Relaxed structures: Ge5SiN8

In Ge5SiN8, one N atom in 16 (next to 4 Ge) was replaced by C, O or S. All runs used one cell of 28 atoms, in which the atoms and the lattice relaxed.

C substituting for N (next to 4 Ge) in Ge5SiN8 (R-3m), 1 in 16, spin-polarized, relaxed in PBE (VASP):
28
Lattice="-2.9123 4.112 -2.9092 -2.9123 4.112 2.9092 8.7838 4.1628 2.9092" pbc="T T T"
N -1.501 4.17 -1.578
Ge -1.449 6.181 -1.45
N 0.079 1.939 0
Ge -1.464 3.08 0
Ge 1.471 5.158 0
N -2.796 6.253 0
N -0.075 6.304 0
C 3.034 6.265 0
Ge -2.9 8.23 0
Si 0.01 8.24 0
N -1.402 8.177 1.325
N 4.484 8.239 1.339
N 1.426 8.3 1.332
Ge -1.449 6.181 1.45
Ge 4.414 6.219 1.446
N 1.51 4.065 1.584
N -1.501 4.17 1.578
N 4.338 4.188 1.578
Si -2.902 4.119 2.909
Ge 5.878 4.151 2.909
N -0.097 6.106 2.909
N 3.005 6.071 2.909
N 5.753 6.133 2.909
Ge 1.451 7.203 2.909
Ge 4.453 9.329 2.909
N 2.912 10.459 2.909
Ge 4.414 6.219 4.372
N 4.484 8.239 4.479

O substituting for N (next to 4 Ge) in Ge5SiN8 (R-3m), 1 in 16, relaxed in PBE (VASP):
28
Lattice="-2.9279 4.1341 -2.9248 -2.9279 4.1341 2.9248 8.749 4.1271 2.9248" pbc="T T T"
N -1.526 4.184 -1.592
N 0.067 1.934 0
Ge -1.451 3.111 0
Ge 1.39 5.123 0
O 2.948 6.226 0
N -2.83 6.272 0
N -0.089 6.329 0
N -1.422 8.212 1.332
N 4.397 8.189 1.323
N 1.398 8.324 1.333
Ge 1.453 2.063 1.461
Ge -1.474 6.197 1.464
Ge 4.416 6.208 1.496
N 1.506 4.078 1.593
N -1.526 4.184 1.592
N 4.326 4.19 1.592
Si -2.922 4.138 2.925
Ge -0.012 4.132 2.925
Si 2.915 4.134 2.925
Ge 5.847 4.188 2.925
N -0.116 6.126 2.925
N 2.992 6.074 2.925
N 5.755 6.145 2.925
Ge 1.424 7.216 2.925
Ge 4.378 9.308 2.925
N 2.794 10.452 2.925
Ge 4.416 6.208 4.354
N 4.397 8.189 4.526

S substituting for N (next to 4 Ge) in Ge5SiN8 (R-3m), 1 in 16, relaxed in PBE (VASP):
28
Lattice="-2.9684 4.1913 -2.9653 -2.9684 4.1913 2.9653 8.8318 4.1571 2.9653" pbc="T T T"
N -1.54 4.259 -1.631
Ge -1.512 6.278 -1.474
N 0.093 1.954 0
Ge -1.399 3.205 0
Ge 1.011 4.912 0
S 2.834 6.203 0
N -2.902 6.336 0
N -0.181 6.418 0
Ge -2.987 8.361 0
N -1.487 8.261 1.304
N 4.463 8.307 1.343
N 1.426 8.458 1.334
Ge -1.512 6.278 1.474
Ge 4.511 6.298 1.544
N -1.54 4.259 1.631
N 4.394 4.267 1.631
N 1.481 4.07 1.661
Si -2.945 4.208 2.965
Si 2.967 4.199 2.965
Ge 5.933 4.289 2.965
N -0.113 6.213 2.965
N 3.059 6.152 2.965
N 5.862 6.25 2.965
Ge 1.454 7.323 2.965
Ge 4.412 9.419 2.965
N 2.839 10.6 2.965
Ge 4.511 6.298 4.386
N 4.463 8.307 4.588
